Computed properties of Pb3HfF10 (Pmmm)

Pb3HfF10 was modelled from Pb3TiF10 (Pmmm; itself made from BaYF5 by substitution) by replacing Ti by Hf.

Structure relaxed by PBE in the program VASP. Also run on that structure: the hybrid PBEsol0 (VASP) and GLLB-SC (GPAW). Relaxed separately: the machine-learned potential PET-MAD-S 1.6.

Computing times, on virtual CPUs of a shared server
Method | k-points | One run
PBE (VASP) | 7×4×3 | not given
GLLB-SC (GPAW) | 7×4×3 | 3.6 min on 2 CPUs
PBEsol0 (VASP) | 4×2×2 | not given
PET-MAD-S 1.6 | n/a | under 1 s on 1 CPU
One run is the wall time to compute the 14-atom cell from scratch, at fixed geometry with those k-points, plus any analysis of its bands, orbitals and charges, which differs between methods.

A machine-learned potential finds that this structure, once disturbed, distorts and gains at least 91 meV per atom. Spin-orbit coupling is left out of the properties listed below, though the crystal holds Pb.

The crystal is orthorhombic (Pmmm). Its primitive cell in fractional coordinates:
a, b, c = 3.822, 6.923, 7.67 Å; α, β, γ = 90°, 90°, 90°
F 0 0.8164 0.2119
F 0 0.1836 0.2119
F 0.5 0.8358 0
F 0.5 0.1642 0
F 0 0.5 0
F 0 0.8164 0.7881
F 0 0.1836 0.7881
F 0.5 0.767 0.5
F 0.5 0.233 0.5
F 0 0.5 0.5
Hf 0 0 0
Pb 0.5 0.5 0.2589
Pb 0 0 0.5
Pb 0.5 0.5 0.7411

Hf has 8 F at 2.06 to 2.22 Å.

Property | Method and value
Band gap (eV) | PBE gives 3.22, PBEsol0 gives 5.18, GLLB-SC gives 6.00
Formation energy (eV/atom) | PBE gives −2.797, PET-MAD-S 1.6 gives −3.060
Volume per atom (Å³) | PBE gives 14.50, PET-MAD-S 1.6 gives 13.95
Harmonic-mean electron mass (m_e) | PBE gives 0.460, GLLB-SC gives 0.547

In PBE the gap is indirect; the valence edge is mainly F p and Pb s; the conduction edge is mainly Pb p.

At 0 K, PET-MAD-S 1.6 finds it unstable, with imaginary vibration at the zone centre (down to 110i cm⁻¹).